Relaxed structures: AgInOS

Hydrostatic pressure was applied to AgInOS. The atoms and the lattice relaxed at each pressure.

AgInOS (P3m1), unstable to distortion according to a learned potential, relaxed in PBE (Quantum ESPRESSO):
{"group": "P3m1", "cell": {"a": 3.775, "c": 6.543}, "sites": [["Ag", "1a", 0, 0, 0.5253], ["In", "1c", "2/3", "1/3", 0.9767], ["O", "1a", 0, 0, 0.8999], ["S", "1c", "2/3", "1/3", 0.3588]]}

AgInOS (P3m1), at 1 GPa, relaxed in PBE (Quantum ESPRESSO):
{"group": "P3m1", "cell": {"a": 3.754, "c": 6.518}, "sites": [["Ag", "1a", 0, 0, 0.5271], ["In", "1c", "2/3", "1/3", 0.9762], ["O", "1a", 0, 0, 0.8994], ["S", "1c", "2/3", "1/3", 0.358]]}

AgInOS (P3m1), at 2 GPa, relaxed in PBE (Quantum ESPRESSO):
{"group": "P3m1", "cell": {"a": 3.735, "c": 6.496}, "sites": [["Ag", "1a", 0, 0, 0.5287], ["In", "1c", "2/3", "1/3", 0.9757], ["O", "1a", 0, 0, 0.8989], ["S", "1c", "2/3", "1/3", 0.3572]]}

AgInOS (P3m1), at 4 GPa, relaxed in PBE (Quantum ESPRESSO):
{"group": "P3m1", "cell": {"a": 3.699, "c": 6.459}, "sites": [["Ag", "1a", 0, 0, 0.5314], ["In", "1c", "2/3", "1/3", 0.9751], ["O", "1a", 0, 0, 0.8983], ["S", "1c", "2/3", "1/3", 0.3558]]}
